Crystal record: TaPtS4 (C2/m)

TaPtS4 was modelled from TaPtSe4 (C2/m; itself made from PtSe2 by substitution) by replacing Se by S.

PBE+D3(BJ): plane-wave DFT (VASP), gave the structure

Computing times, on virtual CPUs of a shared server
Method | k-points | One run
PBE+D3(BJ) (VASP) | 10×6×10 | 4 min on 1 CPU
One run is the wall time to compute the 6-atom cell from scratch, at fixed geometry with those k-points, plus any analysis of its bands, orbitals and charges, which differs between methods.

A machine-learned potential finds that this structure, once disturbed, distorts and gains at least 54 meV per atom. The density of states is a broadened average over interpolated bands, and can be 20% or more from the value at the Fermi level itself. The formation energy's elemental references include the S8 molecule.

The crystal is monoclinic (C2/m). Its primitive cell in JSON:
{"lattice_angstrom": [[0.0, 3.4876, 0.0], [-2.9004, 0.0, 5.2182], [3.3619, -1.7438, 5.2577]], "species": ["S", "S", "S", "S", "Ta", "Pt"], "fractional": [[0.126, 0.5379, 0.252], [0.3708, 0.9561, 0.7416], [0.6292, 0.0439, 0.2584], [0.874, 0.4621, 0.748], [0.0, 0.0, 0.0], [0.5, 0.5, 0.0]]}

Method | Formation energy (eV/atom) | Volume per atom (Å³) | Density of states at E_F (states/eV per atom)
PBE+D3(BJ) | −0.667 | 19.06 | 0.55

It has no band gap in PBE+D3(BJ), and the states at the Fermi level are mainly Ta d and Pt d.